Magnetic moments of Rb3KCr2F12 (P-4m2)

The starting structure is that of RbK3Mn2F12 (P-4m2), with Mn replaced by Cr, K replaced by Rb, and Rb replaced by K.

VASP relaxed the atoms and the lattice in PBE+U, with PBE PAW potentials (F, K_sv, Cr_pv, Rb_sv), a 520 eV cutoff, Gaussian smearing of 0.05 eV, U = 3.7 eV on Cr d and 4×4×3 k-points along the computed cell's own vectors. r2SCAN was run once at that geometry, with no U, from the same starting spins. Its potential for Cr has the 3p shell in the core. The spins are collinear and spin–orbit coupling is left out, so no moment has an orbital part. An atom's moment is the part within a sphere round it, so the atoms' moments needn't add up to the cell's. In a test, such moments on V to Ni lay typically 0.2 to 0.4 μB from measured ordered moments. In a test, a search of spin orders like the one below ended with antiparallel spins for three in four known antiferromagnets, and with parallel ones for seven in eight ferromagnets.

Computing times, on virtual CPUs of a shared Intel Xeon server
Method | k-points | Work | Runs | Total CPU time
PBE+U (VASP) | 4×4×3 | 1 cell of 18 atoms, relaxed | 5 | 85 min
r2SCAN (VASP) | 4×4×3 | 1 cell of 18 atoms, fixed geometry | 1 | 61 min
A total includes any relaxation, mostly from another method's geometry, and further runs for band edges, spin states, other properties or references, whose cells and meshes can differ.

The PBE+U formation energy is against the pure elements, each relaxed by the same method but with no U on Cr. It includes the fitted corrections of Wang et al. (2021) that the Materials Project uses: −0.462 eV for each F and −1.999 eV for each Cr. In a test on known compounds, such values lay typically 0.05 eV per atom from measured enthalpies, and over 0.18 in one case of ten. It doesn't show whether the crystal is stable against other compounds.

The crystal is tetragonal, P-4m2 (No. 115), with a = 6.181 Å, c = 8.491 Å. These and the sites are of the conventional cell, and the computed one has 18 atoms.

Element | Site | Position | Spin moment in PBE+U (μB) | Spin moment in r2SCAN (μB)
F | 2g | 0, 1/2, 0.4721 | −0.02 | −0.01
F | 2g | 0, 1/2, 0.0376 | −0.02 | −0.01
F | 8l | 0.2155, 0.2880, 0.2552 | 0.00 | 0.01
K | 1c | 1/2, 1/2, 1/2 | 0.00 | 0.00
Cr | 2g | 0, 1/2, 0.2553 | 2.01 | 1.95
Rb | 1a | 0, 0, 0 | 0.00 | 0.00
Rb | 1b | 1/2, 1/2, 0 | 0.00 | 0.00
Rb | 1d | 0, 0, 1/2 | 0.00 | 0.00

Net spin moment of the 18-atom cell: PBE+U gives 4.00 μB, r2SCAN gives 4.01 μB
Formation energy: PBE+U gives −2.977 eV/atom
Volume: PBE+U gives 18.02 Å³ per atom

In PBE+U the state given has parallel spins, and a gap at the computed k-points. Its spins started with sizes of 4 μB on Cr. The crystal was first relaxed from a start with parallel spins, and one other pattern of signs was then tried at that geometry. The first state is the one given. The other had antiparallel spins that cancel, and lay within 1 meV per atom of Cr of it, above or below. So small a difference leaves the true order open. The relaxation kept the symmetry of the atoms and their starting spins. Any distortions of under 0.02 Å were then averaged out.